Relaxed structures: V3Co4NiSi4

Biaxial strain was applied to V3Co4NiSi4 in the (001) plane. Positive strain is tensile. Indices refer to the conventional cell of the ordered crystal (Pm). The atoms and the rest of the lattice relaxed, so that the only stress is the imposed one.

V3Co4NiSi4 (Pm), -0.8% biaxial strain in the (001) plane, spin-polarized, relaxed in PBE (VASP):
{"group": "Pm", "cell": {"a": 5.816, "b": 3.539, "c": 6.891, "beta": 90.43}, "sites": [["Co", "1a", 0.1538, 0, 0.557], ["Co", "1a", 0.6436, 0, 0.9391], ["Co", "1b", 0.3494, 0.5, 0.0569], ["Co", "1b", 0.8504, 0.5, 0.4322], ["Ni", "1b", 0.9679, 0.5, 0.8342], ["Si", "1a", 0.2533, 0, 0.8711], ["Si", "1a", 0.7809, 0, 0.6328], ["Si", "1b", 0.2339, 0.5, 0.3732], ["Si", "1b", 0.7307, 0.5, 0.1196], ["V", "1a", 0.026, 0, 0.1795], ["V", "1a", 0.5327, 0, 0.327], ["V", "1b", 0.4775, 0.5, 0.6775]]}

V3Co4NiSi4 (Pm), -1.6% biaxial strain in the (001) plane, spin-polarized, relaxed in PBE (VASP):
{"group": "Pm", "cell": {"a": 5.769, "b": 3.51, "c": 6.942, "beta": 90.42}, "sites": [["Co", "1a", 0.1546, 0, 0.5575], ["Co", "1a", 0.6443, 0, 0.9387], ["Co", "1b", 0.3483, 0.5, 0.0576], ["Co", "1b", 0.8487, 0.5, 0.4311], ["Ni", "1b", 0.9677, 0.5, 0.8345], ["Si", "1a", 0.2522, 0, 0.8704], ["Si", "1a", 0.7807, 0, 0.6338], ["Si", "1b", 0.2342, 0.5, 0.3728], ["Si", "1b", 0.7312, 0.5, 0.1198], ["V", "1a", 0.0279, 0, 0.179], ["V", "1a", 0.5345, 0, 0.3278], ["V", "1b", 0.4757, 0.5, 0.677]]}

V3Co4NiSi4 (Pm), -2.4% biaxial strain in the (001) plane, spin-polarized, relaxed in PBE (VASP):
{"group": "Pm", "cell": {"a": 5.722, "b": 3.481, "c": 6.996, "beta": 90.43}, "sites": [["Co", "1a", 0.1554, 0, 0.5581], ["Co", "1a", 0.6449, 0, 0.9382], ["Co", "1b", 0.3471, 0.5, 0.0583], ["Co", "1b", 0.847, 0.5, 0.4302], ["Ni", "1b", 0.9674, 0.5, 0.8347], ["Si", "1a", 0.2511, 0, 0.8697], ["Si", "1a", 0.7807, 0, 0.6349], ["Si", "1b", 0.2345, 0.5, 0.3725], ["Si", "1b", 0.7317, 0.5, 0.1198], ["V", "1a", 0.0298, 0, 0.1785], ["V", "1a", 0.5363, 0, 0.3286], ["V", "1b", 0.4742, 0.5, 0.6766]]}

V3Co4NiSi4 (Pm), -2.4% biaxial strain in the (001) plane, other dimensions held, spin-polarized, relaxed in PBE (VASP):
{"group": "Pm", "cell": {"a": 5.722, "b": 3.481, "c": 6.841, "beta": 90.46}, "sites": [["Co", "1a", 0.1541, 0, 0.5572], ["Co", "1a", 0.6442, 0, 0.9391], ["Co", "1b", 0.349, 0.5, 0.0571], ["Co", "1b", 0.8493, 0.5, 0.4325], ["Ni", "1b", 0.9678, 0.5, 0.8337], ["Si", "1a", 0.2515, 0, 0.8704], ["Si", "1a", 0.7802, 0, 0.6338], ["Si", "1b", 0.2346, 0.5, 0.3725], ["Si", "1b", 0.7322, 0.5, 0.1202], ["V", "1a", 0.0274, 0, 0.1787], ["V", "1a", 0.5335, 0, 0.3274], ["V", "1b", 0.4761, 0.5, 0.6774]]}
